Relaxed structures: CsKIn2O2

Shear strain was applied to CsKIn2O2 between [001] and [010]. The strain is the decrease of the right angle between them, in hundredths of a radian. Indices refer to the conventional cell of the ordered crystal (Cm). Only the atoms relaxed in the strained cells.

CsKIn2O2 (Cm), relaxed in HSE06 (our DFT code):
{"group": "Cm", "cell": {"a": 13.921, "b": 3.571, "c": 6.549, "beta": 104.92}, "sites": [["Cs", "2a", 0.4968, 0.5, 0.9974], ["In", "2a", 0.0475, 0.5, 0.5157], ["In", "2a", 0.2333, 0, 0.8089], ["K", "2a", 0.2677, 0.5, 0.3296], ["O", "2a", 0.1381, 0.5, 0.842], ["O", "2a", 0.1461, 0, 0.4749]]}

CsKIn2O2 (Cm), relaxed in HISS (our DFT code):
{"group": "Cm", "cell": {"a": 13.871, "b": 3.535, "c": 6.531, "beta": 104.84}, "sites": [["Cs", "2a", 0.4971, 0.5, 0.9976], ["In", "2a", 0.0477, 0.5, 0.5149], ["In", "2a", 0.233, 0, 0.8091], ["K", "2a", 0.2679, 0.5, 0.331], ["O", "2a", 0.1377, 0.5, 0.8391], ["O", "2a", 0.1461, 0, 0.4768]]}

CsKIn2O2 (Cm), relaxed in optB88-vdW (CP2K):
{"group": "Cm", "cell": {"a": 13.92, "b": 3.644, "c": 6.446, "beta": 105.92}, "sites": [["Cs", "2a", 0.4999, 0.5, 0.0004], ["In", "2a", 0.2596, 0.5, 0.1901], ["In", "2a", 0.4567, 0, 0.4802], ["K", "2a", 0.2413, 0, 0.6847], ["O", "2a", 0.3563, 0, 0.1402], ["O", "2a", 0.3567, 0.5, 0.5359]]}

CsKIn2O2 (Cm), +1.2% shear strain between [001] and [010], relaxed in HSE06 (our DFT code):
6
Lattice="0.0217 3.5737 -0.0001 -6.5412 -0.0387 0.044 1.8838 -1.7754 6.7225" pbc="T T T"
In -3.184 1.763 0.662
O -4.98 1.768 1.905
O -2.553 -0.025 1.977
In -4.409 -0.02 3.177
K -1.127 1.777 3.601
Cs -4.624 1.761 6.727

CsKIn2O2 (Cm), +1.2% shear strain between [001] and [010], relaxed in PBEsol (our DFT code):
6
Lattice="0.0213 3.5396 0 -6.395 -0.0383 0.0033 1.8832 -1.7584 6.6042" pbc="T T T"
In -3.132 1.748 0.577
O -2.442 -0.024 1.889
O -4.917 1.749 1.876
In -4.273 -0.021 3.149
K -1.054 1.758 3.486
Cs -4.503 -1.793 6.597

CsKIn2O2 (Cm), +1.2% shear strain between [001] and [010], relaxed in r2SCAN (our DFT code):
6
Lattice="0.0215 3.569 -0.0001 -6.4592 -0.0387 0.0154 1.8897 -1.773 6.7328" pbc="T T T"
In -3.163 1.761 0.634
O -2.497 -0.024 1.944
O -4.943 1.764 1.924
In -4.329 -0.021 3.192
K -1.068 1.774 3.541
Cs -4.538 1.761 6.728

CsKIn2O2 (Cm), +1.2% shear strain between [001] and [010], relaxed in HISS (our DFT code):
6
Lattice="0.0217 3.5355 -0.0002 -6.5278 -0.0383 0.0671 1.8559 -1.7564 6.6852" pbc="T T T"
In -3.174 1.745 0.671
O -4.954 1.749 1.903
O -2.566 -0.024 1.982
In -4.411 -0.019 3.172
K -1.148 1.756 3.599
Cs -4.644 1.743 6.714

CsKIn2O2 (Cm), +1.2% shear strain between [001] and [010], relaxed in optB88-vdW (CP2K):
6
Lattice="0.0214 3.645 0 -6.4426 -0.0395 0.0106 1.8895 -1.8108 6.6815" pbc="T T T"
Cs -0.002 0.007 0
In -3.176 1.798 0.583
O -2.446 -0.024 1.92
O -4.981 1.797 1.93
In -4.301 -0.023 3.222
K -1.034 1.815 3.461

CsKIn2O2 (Cm), +2.4% shear strain between [001] and [010], relaxed in HSE06 (our DFT code):
6
Lattice="0.0435 3.5737 -0.0003 -6.5412 -0.0774 0.044 1.8729 -1.7639 6.7225" pbc="T T T"
In -3.174 1.74 0.661
O -4.969 1.748 1.906
O -2.553 -0.049 1.976
In -4.408 -0.039 3.178
K -1.117 1.766 3.602
Cs -4.613 1.735 6.726

CsKIn2O2 (Cm), +2.4% shear strain between [001] and [010], relaxed in PBEsol (our DFT code):
6
Lattice="0.0425 3.5396 0 -6.395 -0.0767 0.0033 1.8725 -1.7471 6.6042" pbc="T T T"
In -3.122 1.725 0.576
O -2.442 -0.048 1.888
O -4.907 1.729 1.877
In -4.272 -0.042 3.149
K -1.044 1.746 3.486
Cs -4.514 -1.816 6.597

CsKIn2O2 (Cm), +2.4% shear strain between [001] and [010], relaxed in r2SCAN (our DFT code):
6
Lattice="0.0429 3.569 -0.0001 -6.4592 -0.0773 0.0154 1.8789 -1.7615 6.7328" pbc="T T T"
In -3.153 1.738 0.634
O -2.497 -0.049 1.943
O -4.932 1.744 1.925
In -4.328 -0.041 3.192
K -1.057 1.763 3.541
Cs -4.57 -1.832 6.728

CsKIn2O2 (Cm), +2.4% shear strain between [001] and [010], relaxed in HISS (our DFT code):
6
Lattice="0.0434 3.5355 -0.0004 -6.5278 -0.0766 0.0671 1.8451 -1.745 6.6853" pbc="T T T"
In -3.164 1.722 0.67
O -4.943 1.73 1.904
O -2.566 -0.049 1.981
In -4.41 -0.039 3.172
K -1.137 1.745 3.6
Cs -4.633 1.718 6.714

CsKIn2O2 (Cm), +2.4% shear strain between [001] and [010], relaxed in optB88-vdW (CP2K):
6
Lattice="0.0428 3.645 -0.0001 -6.4426 -0.079 0.0106 1.8788 -1.7991 6.6815" pbc="T T T"
In -3.167 1.775 0.583
O -2.446 -0.045 1.92
O -4.971 1.774 1.931
In -4.3 -0.046 3.223
K -1.023 1.803 3.46
Cs 1.877 -1.788 6.681

CsKIn2O2 (Cm), +3.6% shear strain between [001] and [010], relaxed in HSE06 (our DFT code):
6
Lattice="0.0652 3.5737 -0.0004 -6.5412 -0.1161 0.044 1.862 -1.7524 6.7226" pbc="T T T"
In -3.165 1.716 0.661
O -4.958 1.729 1.907
O -2.553 -0.074 1.974
In -4.407 -0.059 3.178
K -1.106 1.756 3.602
Cs -4.602 1.71 6.726

CsKIn2O2 (Cm), +3.6% shear strain between [001] and [010], relaxed in PBEsol (our DFT code):
6
Lattice="0.0638 3.5396 0 -6.395 -0.115 0.0033 1.8619 -1.7357 6.6042" pbc="T T T"
In -3.113 1.703 0.576
O -2.442 -0.072 1.886
O -4.896 1.709 1.879
In -4.27 -0.062 3.15
K -1.033 1.734 3.486
Cs -4.524 -1.838 6.597

CsKIn2O2 (Cm), +3.6% shear strain between [001] and [010], relaxed in r2SCAN (our DFT code):
6
Lattice="0.0644 3.569 -0.0002 -6.4592 -0.116 0.0154 1.8682 -1.7501 6.7329" pbc="T T T"
In -3.144 1.715 0.633
O -2.497 -0.073 1.941
O -4.921 1.724 1.927
In -4.326 -0.062 3.192
K -1.047 1.752 3.542
Cs -4.58 -1.856 6.728

CsKIn2O2 (Cm), +3.6% shear strain between [001] and [010], relaxed in HISS (our DFT code):
6
Lattice="0.0651 3.5355 -0.0007 -6.5278 -0.1149 0.0671 1.8342 -1.7337 6.6854" pbc="T T T"
In -3.154 1.699 0.669
O -4.932 1.711 1.905
O -2.567 -0.073 1.979
In -4.409 -0.058 3.173
K -1.127 1.733 3.6
Cs -4.622 1.693 6.714

CsKIn2O2 (Cm), +3.6% shear strain between [001] and [010], relaxed in optB88-vdW (CP2K):
6
Lattice="0.0642 3.645 -0.0001 -6.4426 -0.1185 0.0106 1.8681 -1.7874 6.6815" pbc="T T T"
In -3.157 1.751 0.583
O -2.446 -0.068 1.92
O -4.962 1.754 1.933
In -4.299 -0.067 3.223
K -1.011 1.788 3.458
Cs 1.867 -1.772 6.679
